Relaxed structures from a DFT study of interstitial Al in Sc2O3 (Ia-3)

They can include metastable forms and reference structures, such as a clean host or a free molecule. Learned potentials proposed many of the starting structures, and made any amorphous part.

A periodic cell (AlO96Sc64, charge +1), relaxed in r2SCAN:
161
Lattice="-9.8336 -9.8336 0 -9.8336 0 -9.8336 0 -9.8336 -9.8336" pbc="T T T"
Al -18.711 -18.708 -18.709
O -11.349 -11.226 -18.696
O -13.844 -13.383 -18.358
O -16.045 -15.665 -18.238
Sc -12.639 -14.752 -17.183
Sc -11.933 -9.846 -17.184
Sc -14.742 -12.28 -16.84
Sc -9.709 -7.355 -16.781
O -16.029 -13.792 -16.129
O -13.446 -10.758 -16.137
O -15.667 -18.236 -16.045
O -13.795 -16.128 -16.028
O -10.762 -11.219 -16.028
O -8.5 -8.986 -15.966
O -18.239 -16.043 -15.666
O -13.348 -13.45 -15.677
O -11.197 -8.526 -15.74
Sc -17.183 -12.637 -14.753
Sc -12.282 -16.839 -14.741
Sc -14.742 -14.74 -14.741
Sc -9.821 -14.738 -14.733
Sc -12.285 -11.938 -14.731
Sc -14.734 -9.819 -14.739
Sc -9.833 -9.832 -14.695
Sc -7.362 -7.736 -14.691
O -13.385 -18.357 -13.843
O -16.13 -16.027 -13.794
O -11.22 -13.457 -13.805
O -8.434 -11.121 -13.771
O -13.334 -8.539 -13.817
O -15.678 -13.346 -13.451
O -13.806 -11.218 -13.459
O -10.762 -6.313 -13.457
O -10.76 -16.136 -13.445
O -18.359 -13.843 -13.384
O -8.891 -8.428 -13.406
O -13.451 -15.677 -13.347
O -8.541 -13.816 -13.332
O -11.121 -10.783 -13.329
O -6.194 -8.891 -13.342
Sc -14.753 -17.182 -12.638
Sc -9.822 -12.284 -12.622
Sc -2.91 -9.821 -12.372
Sc -16.84 -14.74 -12.281
Sc -11.94 -14.73 -12.284
Sc -12.622 -9.82 -12.285
Sc -7.715 -9.825 -12.263
Sc -11.943 -4.926 -12.302
Sc -9.849 -17.183 -11.932
Sc -14.731 -12.283 -11.94
Sc -4.928 -12.3 -11.942
Sc -9.817 -7.357 -11.916
O -11.229 -18.695 -11.347
O -8.528 -15.741 -11.196
O -13.459 -13.805 -11.219
O -18.695 -11.349 -11.23
O -16.028 -10.759 -11.22
O -6.171 -10.761 -11.215
O -11.099 -8.876 -11.214
O -8.529 -5.827 -11.21
O -10.785 -13.328 -11.12
O -8.879 -11.213 -11.099
O -13.771 -8.432 -11.122
O -4 -8.428 -11.118
O -5.845 -6.29 -11.11
O -10.79 -3.463 -11.125
O -11.221 -16.027 -10.761
O -6.315 -13.456 -10.761
O -16.137 -13.443 -10.759
O -13.33 -11.119 -10.785
O -3.468 -11.125 -10.79
O -11.215 -6.169 -10.763
O -8.418 -8.527 -10.743
Sc -2.477 -7.707 -9.861
Sc -4.934 -14.763 -9.834
Sc -14.74 -14.732 -9.82
Sc -9.834 -14.694 -9.832
Sc -12.286 -12.62 -9.821
Sc -17.185 -11.931 -9.848
Sc -7.36 -11.915 -9.816
Sc -14.695 -9.831 -9.833
Sc -9.816 -9.815 -9.816
Sc -4.895 -9.832 -9.815
Sc -12.263 -7.713 -9.826
Sc -7.357 -7.007 -9.817
Sc -9.816 -4.893 -9.834
Sc -12.374 -2.908 -9.822
Sc -7.356 -16.78 -9.707
O -15.965 -8.497 -8.988
O -8.431 -13.404 -8.89
O -11.216 -11.097 -8.878
O -6.277 -8.535 -8.884
O -13.342 -6.192 -8.893
O -3.506 -6.193 -8.898
O -8.444 -3.566 -8.868
O -0.817 -8.624 -8.698
O -8.703 -0.815 -8.629
O -8.988 -15.964 -8.499
O -13.818 -13.332 -8.541
O -15.742 -11.194 -8.527
O -5.83 -11.209 -8.529
O -10.743 -8.416 -8.528
O -8.885 -6.274 -8.537
O -11.124 -13.769 -8.433
O -8.529 -10.742 -8.418
O -13.406 -8.889 -8.429
O -3.569 -8.867 -8.443
O -6.192 -5.839 -8.422
O -11.119 -3.997 -8.43
Sc -9.827 -12.261 -7.715
Sc -14.691 -7.36 -7.737
Sc -4.9 -7.358 -7.717
Sc -9.862 -2.475 -7.708
Sc -7.738 -14.69 -7.361
Sc -11.917 -9.815 -7.359
Sc -7.01 -9.815 -7.356
Sc -16.781 -9.706 -7.356
Sc -7.718 -4.897 -7.359
Sc -2.793 -4.896 -7.369
Sc -9.817 -7.355 -7.008
Sc -4.931 -2.442 -7.02
O -13.458 -10.76 -6.314
O -8.537 -8.883 -6.276
O -11.11 -5.843 -6.291
O -1.277 -5.836 -6.31
O -6.205 -3.961 -6.295
O -8.893 -13.34 -6.194
O -10.763 -11.213 -6.17
O -5.841 -8.421 -6.191
O -3.964 -6.294 -6.205
O -8.899 -3.504 -6.194
O -3.528 -3.614 -5.854
O -6.292 -11.108 -5.845
O -11.211 -8.527 -5.828
O -8.423 -6.19 -5.841
O -6.31 -1.275 -5.837
Sc -12.303 -11.941 -4.928
Sc -14.765 -9.833 -4.933
Sc -9.835 -9.814 -4.894
Sc -7.36 -7.716 -4.898
Sc -2.445 -7.019 -4.929
Sc -4.914 -4.912 -4.913
Sc -0.001 -4.932 -4.931
Sc -7.37 -2.791 -4.898
O -8.43 -11.117 -4
O -6.297 -6.203 -3.963
O -1.401 -3.651 -4.006
O -4.006 -1.4 -3.652
O -8.869 -8.442 -3.567
O -5.854 -3.526 -3.615
O -11.126 -10.788 -3.465
O -6.195 -8.896 -3.506
O -3.616 -5.853 -3.528
Sc -9.822 -12.372 -2.911
Sc -4.898 -7.368 -2.792
Sc -7.708 -9.861 -2.477
Sc -7.021 -4.929 -2.444
O -3.653 -4.004 -1.401
O -5.837 -6.308 -1.276
O -8.63 -8.702 -0.816
Sc -0.487 -0.489 -0.49

A periodic cell (AlO96Sc64, charge -1), relaxed in r2SCAN:
161
Lattice="-9.8336 -9.8336 0 -9.8336 0 -9.8336 0 -9.8336 -9.8336" pbc="T T T"
O -11.204 -11.098 -18.764
O -13.816 -13.351 -18.374
O -16.053 -15.71 -18.238
Al -8.998 -9.456 -17.326
Sc -12.633 -14.726 -17.21
Sc -11.87 -9.763 -17.221
Sc -14.739 -12.267 -16.857
O -13.456 -10.754 -16.156
O -13.778 -16.114 -16.053
O -16.043 -13.799 -16.148
O -15.526 -18.247 -16.034
O -10.818 -11.325 -15.979
O -8.153 -9.439 -15.788
O -18.334 -16.143 -15.735
O -13.366 -13.457 -15.689
O -11.26 -8.463 -15.641
Sc -12.276 -16.846 -14.765
Sc -14.756 -14.75 -14.776
Sc -17.199 -12.634 -14.753
Sc -12.312 -11.944 -14.751
Sc -7.356 -7.773 -14.773
Sc -9.873 -9.841 -14.715
Sc -9.815 -4.934 -14.722
O -13.319 -18.373 -13.807
O -16.158 -16.046 -13.842
O -11.22 -13.461 -13.829
O -13.365 -8.522 -13.81
O -8.436 -11.165 -13.745
O -10.771 -16.124 -13.495
O -15.677 -13.36 -13.474
O -13.831 -11.199 -13.469
O -8.893 -8.423 -13.462
O -13.469 -15.687 -13.376
O -8.537 -13.838 -13.355
O -6.189 -8.905 -13.371
O -10.772 -6.296 -13.44
O -18.361 -13.803 -13.346
O -11.125 -10.787 -13.331
Sc -14.761 -17.209 -12.675
Sc -9.822 -12.295 -12.651
Sc -16.845 -14.753 -12.305
Sc -11.96 -14.718 -12.327
Sc -12.621 -9.813 -12.319
Sc -7.718 -9.844 -12.3
Sc -2.807 -9.841 -12.29
Sc -11.936 -4.904 -12.275
Sc -9.828 -17.156 -11.977
Sc -14.741 -12.28 -11.966
Sc -4.913 -12.302 -11.93
Sc -9.813 -7.369 -11.943
O -11.147 -18.663 -11.292
O -8.549 -15.691 -11.213
O -13.477 -13.802 -11.241
O -16.015 -10.768 -11.235
O -6.202 -10.781 -11.237
O -11.096 -8.885 -11.233
O -4.048 -8.475 -11.175
O -8.53 -5.846 -11.233
O -10.797 -13.312 -11.145
O -18.721 -11.193 -11.07
O -8.893 -11.228 -11.106
O -13.751 -8.421 -11.136
O -5.84 -6.301 -11.141
O -10.766 -3.511 -11.112
O -11.253 -15.973 -10.836
O -6.309 -13.463 -10.758
O -16.151 -13.45 -10.793
O -13.301 -11.125 -10.826
O -3.519 -11.12 -10.764
O -8.423 -8.542 -10.781
O -11.206 -6.192 -10.768
Sc -9.914 -19.54 -9.899
Sc -9.829 -14.687 -9.892
Sc -14.651 -9.834 -9.893
Sc -2.583 -7.62 -9.945
Sc -4.945 -14.767 -9.834
Sc -14.769 -14.723 -9.841
Sc -12.284 -12.634 -9.844
Sc -17.168 -11.938 -9.829
Sc -7.37 -11.927 -9.829
Sc -9.815 -9.833 -9.839
Sc -4.918 -9.831 -9.824
Sc -12.245 -7.717 -9.837
Sc -7.369 -7.017 -9.841
Sc -9.816 -4.905 -9.835
Sc -12.29 -2.797 -9.824
Sc -7.469 -16.97 -9.677
O -15.933 -8.539 -8.981
O -8.432 -13.417 -8.892
O -11.214 -11.121 -8.893
O -6.333 -8.538 -8.896
O -13.328 -6.186 -8.91
O -3.568 -6.165 -8.909
O -8.429 -3.638 -8.914
O -1.198 -8.161 -8.678
O -8.968 -15.972 -8.572
O -13.796 -13.36 -8.555
O -15.528 -11.268 -8.593
O -8.888 -6.304 -8.552
O -11.125 -13.802 -8.455
O -5.859 -11.22 -8.543
O -3.682 -8.88 -8.462
O -10.728 -8.434 -8.549
O -6.213 -5.843 -8.46
O -8.542 -10.757 -8.431
O -13.385 -8.898 -8.448
O -11.115 -3.967 -8.441
O -8.352 -1.079 -8.29
Sc -14.673 -7.339 -7.764
Sc -9.825 -12.295 -7.726
Sc -4.922 -7.375 -7.731
Sc -9.851 -2.474 -7.707
Sc -7.739 -14.746 -7.375
Sc -16.412 -9.836 -7.389
Sc -11.899 -9.831 -7.373
Sc -7.022 -9.824 -7.374
Sc -7.715 -4.907 -7.381
Sc -2.838 -4.891 -7.386
Sc -0.22 -7.172 -7.204
Sc -9.813 -7.365 -7.025
Sc -4.853 -2.491 -6.993
O -13.396 -10.771 -6.301
O -8.537 -8.892 -6.308
O -11.104 -5.843 -6.33
O -1.351 -5.719 -6.251
O -6.187 -3.998 -6.31
O -8.888 -13.379 -6.193
O -10.729 -11.228 -6.192
O -5.858 -8.425 -6.207
O -3.994 -6.298 -6.21
O -8.87 -3.518 -6.208
O -6.311 -11.11 -5.852
O -11.206 -8.535 -5.855
O -8.424 -6.2 -5.863
O -3.506 -3.628 -5.834
O -6.142 -1.364 -5.796
Sc -12.245 -11.948 -4.907
Sc -14.681 -9.856 -4.877
Sc -9.815 -9.823 -4.907
Sc -4.898 -9.811 -4.933
Sc -7.366 -7.718 -4.915
Sc -2.474 -6.984 -4.896
Sc -9.817 -4.9 -4.928
Sc -4.925 -4.918 -4.899
Sc -7.353 -2.794 -4.908
O -8.425 -11.118 -3.959
O -6.311 -6.204 -3.965
O -1.364 -3.621 -3.953
O -8.892 -8.422 -3.648
O -5.852 -3.529 -3.611
O -3.934 -1.415 -3.611
O -11.097 -10.77 -3.508
O -6.2 -8.887 -3.523
O -3.64 -5.836 -3.494
Sc -9.811 -12.279 -2.779
Sc -4.928 -7.365 -2.78
Sc -7.711 -9.818 -2.455
Sc -7.024 -4.942 -2.425
O -3.63 -3.979 -1.377
O -5.869 -6.332 -1.256
O -8.453 -8.528 -1.01

A periodic cell (AlO96Sc64, atomic moments summing to 0.7 μB), relaxed in r2SCAN:
161
Lattice="-9.8336 -9.8336 0 -9.8336 0 -9.8336 0 -9.8336 -9.8336" pbc="T T T"
Al -18.742 -18.741 -18.741
O -11.361 -11.222 -18.65
O -13.826 -13.37 -18.37
O -16.037 -15.66 -18.235
Sc -12.633 -14.739 -17.196
Sc -11.935 -9.841 -17.185
Sc -14.736 -12.28 -16.85
Sc -9.699 -7.36 -16.79
O -16.027 -13.788 -16.126
O -13.447 -10.756 -16.133
O -15.661 -18.234 -16.037
O -13.789 -16.125 -16.027
O -10.758 -11.218 -16.015
O -8.495 -8.978 -15.959
O -18.235 -16.036 -15.661
O -13.346 -13.448 -15.679
O -11.19 -8.524 -15.728
Sc -12.281 -16.85 -14.736
Sc -14.741 -14.74 -14.741
Sc -9.822 -14.739 -14.736
Sc -17.196 -12.632 -14.74
Sc -12.284 -11.936 -14.734
Sc -14.736 -9.821 -14.739
Sc -9.832 -9.829 -14.697
Sc -7.357 -7.732 -14.689
O -13.37 -18.369 -13.826
O -16.126 -16.026 -13.789
O -11.221 -13.457 -13.806
O -8.435 -11.123 -13.772
O -13.333 -8.541 -13.818
O -13.806 -11.22 -13.458
O -10.759 -6.316 -13.457
O -10.756 -16.133 -13.447
O -18.37 -13.826 -13.37
O -15.679 -13.345 -13.448
O -8.889 -8.427 -13.406
O -13.448 -15.679 -13.346
O -8.542 -13.818 -13.332
O -11.121 -10.782 -13.328
O -6.194 -8.891 -13.338
Sc -14.74 -17.195 -12.633
Sc -9.823 -12.286 -12.625
Sc -16.85 -14.735 -12.281
Sc -11.937 -14.733 -12.284
Sc -2.869 -9.871 -12.326
Sc -12.625 -9.823 -12.287
Sc -7.722 -9.826 -12.265
Sc -11.936 -4.94 -12.297
Sc -9.842 -17.185 -11.935
Sc -14.734 -12.283 -11.937
Sc -4.941 -12.296 -11.936
Sc -9.816 -7.364 -11.915
O -11.224 -18.649 -11.36
O -8.524 -15.728 -11.19
O -13.458 -13.806 -11.221
O -18.65 -11.36 -11.224
O -16.015 -10.756 -11.219
O -6.203 -10.758 -11.214
O -11.1 -8.888 -11.216
O -8.525 -5.844 -11.21
O -10.783 -13.327 -11.121
O -8.889 -11.216 -11.1
O -13.772 -8.434 -11.123
O -4 -8.436 -11.109
O -5.841 -6.293 -11.109
O -10.76 -3.57 -11.134
O -11.219 -16.014 -10.758
O -6.316 -13.456 -10.759
O -16.133 -13.446 -10.756
O -13.328 -11.121 -10.783
O -3.571 -11.134 -10.76
O -11.214 -6.203 -10.759
O -8.419 -8.532 -10.742
Sc -2.47 -7.707 -9.86
Sc -12.326 -2.869 -9.871
Sc -14.739 -14.735 -9.822
Sc -9.829 -14.697 -9.832
Sc -12.287 -12.624 -9.823
Sc -17.186 -11.934 -9.842
Sc -7.364 -11.914 -9.817
Sc -14.698 -9.832 -9.829
Sc -9.818 -9.817 -9.818
Sc -4.91 -9.83 -9.816
Sc -12.265 -7.722 -9.827
Sc -7.354 -7.01 -9.817
Sc -9.816 -4.909 -9.831
Sc -7.36 -16.789 -9.699
O -15.959 -8.493 -8.979
O -8.428 -13.405 -8.889
O -11.217 -11.099 -8.889
O -6.29 -8.531 -8.873
O -13.338 -6.193 -8.893
O -3.507 -6.191 -8.897
O -8.437 -3.58 -8.864
O -0.836 -8.579 -8.668
O -8.669 -0.836 -8.581
O -8.978 -15.958 -8.495
O -13.819 -13.332 -8.542
O -15.729 -11.189 -8.525
O -5.844 -11.21 -8.525
O -10.741 -8.419 -8.532
O -8.873 -6.289 -8.532
O -11.124 -13.771 -8.435
O -8.532 -10.741 -8.42
O -13.406 -8.889 -8.427
O -3.581 -8.864 -8.437
O -6.189 -5.837 -8.422
O -11.109 -3.999 -8.437
Sc -9.827 -12.264 -7.722
Sc -14.69 -7.356 -7.733
Sc -4.899 -7.359 -7.717
Sc -9.861 -2.469 -7.707
Sc -7.733 -14.689 -7.357
Sc -11.915 -9.816 -7.364
Sc -7.011 -9.816 -7.354
Sc -16.79 -9.698 -7.36
Sc -7.717 -4.898 -7.36
Sc -2.791 -4.9 -7.369
Sc -9.817 -7.353 -7.011
Sc -4.933 -2.439 -7.019
O -13.457 -10.759 -6.316
O -8.532 -8.873 -6.29
O -11.109 -5.84 -6.294
O -1.275 -5.831 -6.306
O -6.206 -3.963 -6.296
O -8.893 -13.338 -6.194
O -10.759 -11.213 -6.203
O -5.838 -8.421 -6.189
O -3.965 -6.296 -6.206
O -8.898 -3.506 -6.192
O -3.531 -3.618 -5.862
O -6.294 -11.108 -5.842
O -11.21 -8.524 -5.844
O -8.422 -6.189 -5.838
O -6.306 -1.274 -5.831
Sc -12.297 -11.936 -4.941
Sc -9.831 -9.815 -4.91
Sc -7.36 -7.716 -4.899
Sc -2.44 -7.018 -4.933
Sc -4.911 -4.91 -4.911
Sc 0 -4.917 -4.918
Sc -7.369 -2.79 -4.9
Sc -4.918 0.001 -4.918
O -8.437 -11.108 -4
O -6.297 -6.205 -3.964
O -1.414 -3.644 -3.999
O -11.134 -10.759 -3.571
O -8.865 -8.437 -3.58
O -5.861 -3.53 -3.618
O -3.999 -1.413 -3.645
O -6.192 -8.896 -3.507
O -3.618 -5.861 -3.531
Sc -9.871 -12.325 -2.87
Sc -4.9 -7.368 -2.791
Sc -7.707 -9.86 -2.47
Sc -7.018 -4.932 -2.44
O -3.645 -3.998 -1.413
O -5.831 -6.305 -1.275
O -8.58 -8.669 -0.836
Sc -0.502 -0.501 -0.502
Sc -4.918 -4.917 0

A periodic cell (AlO96Sc64, charge +2, atomic moments summing to 0.7 μB), relaxed in r2SCAN:
161
Lattice="-9.8336 -9.8336 0 -9.8336 0 -9.8336 0 -9.8336 -9.8336" pbc="T T T"
Al -18.663 -18.661 -18.659
O -11.323 -11.211 -18.698
O -13.836 -13.381 -18.365
O -16.048 -15.677 -18.273
Sc -12.644 -14.762 -17.189
Sc -11.94 -9.852 -17.179
Sc -14.75 -12.289 -16.848
Sc -9.829 -7.299 -16.745
O -16.039 -13.812 -16.144
O -13.45 -10.767 -16.142
O -8.54 -8.954 -16.103
O -15.678 -18.274 -16.047
O -13.813 -16.145 -16.038
O -10.763 -11.221 -16.035
O -18.275 -16.048 -15.677
O -13.355 -13.46 -15.684
O -11.225 -8.525 -15.724
Sc -17.19 -12.644 -14.761
Sc -12.289 -16.848 -14.748
Sc -14.747 -14.747 -14.746
Sc -9.831 -14.747 -14.741
Sc -12.292 -11.946 -14.736
Sc -14.742 -9.83 -14.747
Sc -9.835 -9.84 -14.718
Sc -7.368 -7.735 -14.72
O -13.381 -18.365 -13.834
O -16.146 -16.038 -13.812
O -11.225 -13.461 -13.806
O -8.438 -11.121 -13.798
O -13.346 -8.544 -13.813
O -15.685 -13.354 -13.459
O -13.808 -11.225 -13.461
O -8.893 -8.434 -13.452
O -10.768 -6.313 -13.46
O -10.767 -16.143 -13.449
O -13.46 -15.686 -13.354
O -18.366 -13.836 -13.38
O -6.203 -8.894 -13.356
O -8.545 -13.815 -13.345
O -11.12 -10.776 -13.346
Sc -14.762 -17.19 -12.643
Sc -9.829 -12.287 -12.63
Sc -2.895 -9.826 -12.358
Sc -16.848 -14.749 -12.288
Sc -11.946 -14.736 -12.291
Sc -12.63 -9.829 -12.286
Sc -7.718 -9.831 -12.276
Sc -11.942 -4.926 -12.296
Sc -9.853 -17.18 -11.939
Sc -14.736 -12.291 -11.945
Sc -4.926 -12.296 -11.941
Sc -9.824 -7.367 -11.93
O -11.212 -18.699 -11.321
O -8.525 -15.726 -11.223
O -13.462 -13.808 -11.224
O -18.699 -11.323 -11.211
O -16.036 -10.762 -11.221
O -6.179 -10.765 -11.218
O -11.112 -8.882 -11.22
O -8.538 -5.837 -11.218
O -10.776 -13.347 -11.119
O -8.883 -11.221 -11.111
O -13.799 -8.437 -11.12
O -3.995 -8.427 -11.118
O -5.853 -6.297 -11.119
O -10.783 -3.473 -11.122
O -11.222 -16.036 -10.762
O -6.313 -13.46 -10.767
O -16.143 -13.449 -10.766
O -13.347 -11.12 -10.776
O -3.474 -11.123 -10.782
O -8.428 -8.535 -10.762
O -11.219 -6.179 -10.765
Sc -17.181 -11.939 -9.852
Sc -2.488 -7.707 -9.863
Sc -7.3 -16.747 -9.827
Sc -14.748 -14.742 -9.83
Sc -9.841 -14.719 -9.833
Sc -12.287 -12.63 -9.828
Sc -7.367 -11.931 -9.823
Sc -14.719 -9.834 -9.839
Sc -9.825 -9.825 -9.824
Sc -4.903 -9.837 -9.819
Sc -12.276 -7.718 -9.83
Sc -7.366 -7.017 -9.825
Sc -9.82 -4.902 -9.836
Sc -12.359 -2.894 -9.825
O -16.101 -8.538 -8.953
O -8.434 -13.453 -8.891
O -11.222 -11.111 -8.882
O -6.282 -8.542 -8.887
O -13.357 -6.203 -8.894
O -3.512 -6.2 -8.9
O -8.45 -3.558 -8.87
O -0.763 -8.598 -8.64
O -8.642 -0.762 -8.599
O -8.954 -16.104 -8.538
O -13.815 -13.346 -8.543
O -15.726 -11.224 -8.524
O -5.837 -11.218 -8.537
O -10.763 -8.428 -8.534
O -8.889 -6.281 -8.541
O -11.121 -13.799 -8.436
O -8.536 -10.763 -8.427
O -13.453 -8.892 -8.432
O -3.559 -8.871 -8.448
O -6.197 -5.846 -8.43
O -11.12 -3.994 -8.426
Sc -9.831 -12.276 -7.717
Sc -14.721 -7.368 -7.735
Sc -4.909 -7.366 -7.72
Sc -9.864 -2.487 -7.706
Sc -7.736 -14.722 -7.367
Sc -11.931 -9.823 -7.366
Sc -7.019 -9.825 -7.364
Sc -7.721 -4.908 -7.365
Sc -2.813 -4.898 -7.376
Sc -16.747 -9.827 -7.3
Sc -9.826 -7.365 -7.017
Sc -4.91 -2.47 -7.016
O -13.461 -10.768 -6.312
O -8.543 -8.888 -6.28
O -11.12 -5.852 -6.296
O -1.297 -5.825 -6.297
O -6.208 -3.971 -6.299
O -8.895 -13.357 -6.202
O -10.765 -11.219 -6.178
O -5.847 -8.431 -6.196
O -3.973 -6.3 -6.206
O -8.902 -3.511 -6.199
O -6.297 -11.119 -5.852
O -3.525 -3.621 -5.852
O -11.219 -8.537 -5.836
O -8.431 -6.197 -5.846
O -6.298 -1.296 -5.825
Sc -12.297 -11.942 -4.925
Sc -9.837 -9.82 -4.901
Sc -7.366 -7.72 -4.907
Sc -2.471 -7.016 -4.909
Sc -4.918 -4.917 -4.917
Sc -0.002 -4.913 -4.91
Sc -7.378 -2.812 -4.897
Sc -4.912 -0.002 -4.913
O -8.427 -11.119 -3.994
O -6.301 -6.207 -3.971
O -1.401 -3.644 -3.995
O -8.872 -8.449 -3.557
O -5.853 -3.524 -3.621
O -3.996 -1.401 -3.643
O -11.123 -10.782 -3.472
O -6.201 -8.9 -3.511
O -3.622 -5.853 -3.524
Sc -9.827 -12.359 -2.894
Sc -4.898 -7.377 -2.811
Sc -7.707 -9.864 -2.486
Sc -7.017 -4.91 -2.47
O -3.644 -3.996 -1.4
O -5.826 -6.297 -1.296
O -8.6 -8.642 -0.76
Sc -0.443 -0.443 -0.442
Sc -4.914 -4.911 -0.001

A periodic cell (AlO96Sc64, charge +1), relaxed in r2SCAN:
161
Lattice="-9.8336 -9.8336 0 -9.8336 0 -9.8336 0 -9.8336 -9.8336" pbc="T T T"
Al -18.861 -18.861 -18.861
O -11.332 -11.235 -18.704
O -13.883 -13.414 -18.329
O -16.055 -15.688 -18.234
Sc -12.645 -14.77 -17.164
Sc -11.926 -9.844 -17.194
Sc -14.737 -12.273 -16.826
Sc -9.685 -7.409 -16.845
O -15.688 -18.234 -16.055
O -16.021 -13.792 -16.131
O -13.441 -10.754 -16.133
O -13.793 -16.131 -16.021
O -10.756 -11.22 -16.031
O -8.503 -8.976 -15.965
O -18.234 -16.055 -15.688
O -13.342 -13.45 -15.669
O -11.196 -8.538 -15.73
Sc -17.163 -12.645 -14.77
Sc -9.829 -4.969 -14.797
Sc -12.273 -16.825 -14.737
Sc -14.738 -14.738 -14.739
Sc -9.813 -14.734 -14.728
Sc -12.275 -11.933 -14.73
Sc -14.727 -9.813 -14.734
Sc -9.829 -9.827 -14.695
Sc -7.367 -7.731 -14.701
O -13.414 -18.329 -13.883
O -16.13 -16.021 -13.793
O -11.21 -13.454 -13.8
O -8.424 -11.117 -13.764
O -13.335 -8.532 -13.813
O -13.8 -11.21 -13.455
O -10.764 -6.312 -13.458
O -10.754 -16.133 -13.441
O -18.329 -13.883 -13.414
O -15.668 -13.342 -13.45
O -8.886 -8.425 -13.397
O -13.449 -15.669 -13.343
O -8.532 -13.813 -13.334
O -11.113 -10.779 -13.322
O -6.194 -8.888 -13.347
Sc -14.769 -17.163 -12.645
Sc -9.812 -12.281 -12.618
Sc -2.968 -9.746 -12.419
Sc -16.825 -14.737 -12.273
Sc -11.933 -14.729 -12.275
Sc -12.617 -9.812 -12.281
Sc -7.702 -9.82 -12.261
Sc -11.948 -4.909 -12.31
Sc -9.844 -17.194 -11.926
Sc -14.729 -12.275 -11.934
Sc -4.909 -12.31 -11.948
Sc -9.812 -7.346 -11.917
O -11.236 -18.703 -11.332
O -8.538 -15.731 -11.196
O -13.454 -13.8 -11.21
O -18.703 -11.332 -11.236
O -16.03 -10.756 -11.22
O -6.129 -10.766 -11.215
O -11.091 -8.86 -11.206
O -8.529 -5.811 -11.204
O -10.778 -13.321 -11.113
O -8.86 -11.206 -11.092
O -13.763 -8.424 -11.117
O -4.013 -8.423 -11.129
O -5.847 -6.287 -11.106
O -10.799 -3.32 -11.103
O -11.22 -16.031 -10.757
O -6.312 -13.458 -10.764
O -16.132 -13.441 -10.754
O -13.321 -11.113 -10.779
O -3.322 -11.103 -10.799
O -11.215 -6.129 -10.767
O -8.412 -8.519 -10.739
Sc -4.969 -14.797 -9.83
Sc -14.734 -14.728 -9.814
Sc -9.827 -14.695 -9.829
Sc -12.281 -12.617 -9.812
Sc -17.194 -11.926 -9.844
Sc -7.346 -11.916 -9.813
Sc -14.695 -9.829 -9.827
Sc -9.807 -9.807 -9.808
Sc -4.886 -9.816 -9.806
Sc -12.26 -7.702 -9.82
Sc -2.461 -7.717 -9.845
Sc -7.356 -7.003 -9.813
Sc -9.806 -4.885 -9.817
Sc -7.409 -16.845 -9.685
Sc -12.419 -2.968 -9.746
O -15.964 -8.503 -8.976
O -8.425 -13.397 -8.886
O -11.206 -11.091 -8.86
O -6.272 -8.535 -8.889
O -13.346 -6.195 -8.889
O -3.507 -6.195 -8.891
O -8.437 -3.587 -8.872
O -0.877 -8.565 -8.651
O -8.651 -0.877 -8.566
O -8.975 -15.965 -8.503
O -13.813 -13.335 -8.533
O -15.73 -11.195 -8.539
O -5.811 -11.203 -8.53
O -10.739 -8.412 -8.519
O -8.89 -6.272 -8.536
O -11.116 -13.763 -8.424
O -8.518 -10.739 -8.413
O -13.397 -8.886 -8.425
O -3.587 -8.872 -8.437
O -6.193 -5.84 -8.42
O -11.129 -4.013 -8.423
Sc -9.819 -12.26 -7.702
Sc -14.701 -7.368 -7.732
Sc -4.899 -7.354 -7.715
Sc -9.845 -2.461 -7.717
Sc -7.731 -14.701 -7.368
Sc -7.003 -9.812 -7.356
Sc -16.844 -9.685 -7.409
Sc -7.715 -4.899 -7.354
Sc -2.784 -4.901 -7.366
Sc -11.916 -9.812 -7.346
Sc -9.812 -7.356 -7.003
Sc -4.939 -2.435 -7.025
O -13.458 -10.765 -6.313
O -8.536 -8.89 -6.272
O -1.274 -5.852 -6.322
O -11.106 -5.847 -6.288
O -6.202 -3.965 -6.294
O -8.888 -13.346 -6.195
O -5.84 -8.419 -6.193
O -3.965 -6.294 -6.202
O -8.891 -3.507 -6.195
O -10.766 -11.215 -6.129
O -6.322 -1.275 -5.853
O -6.287 -11.106 -5.848
O -11.204 -8.529 -5.811
O -8.419 -6.193 -5.841
O -3.521 -3.609 -5.842
Sc -14.796 -9.829 -4.97
Sc -12.31 -11.948 -4.91
Sc -9.816 -9.806 -4.885
Sc -7.353 -7.715 -4.899
Sc -2.435 -7.025 -4.94
Sc -4.914 -4.915 -4.915
Sc -7.366 -2.784 -4.901
O -8.423 -11.129 -4.013
O -6.294 -6.201 -3.966
O -1.377 -3.654 -4.008
O -4.008 -1.377 -3.655
O -8.872 -8.437 -3.587
O -5.842 -3.521 -3.609
O -6.194 -8.891 -3.508
O -3.609 -5.843 -3.522
O -11.102 -10.799 -3.32
Sc -9.746 -12.419 -2.968
Sc -4.901 -7.366 -2.784
Sc -7.717 -9.845 -2.462
Sc -7.024 -4.939 -2.436
O -3.654 -4.008 -1.377
O -5.852 -6.322 -1.275
O -8.565 -8.652 -0.877
Sc -0.87 -0.871 -0.871
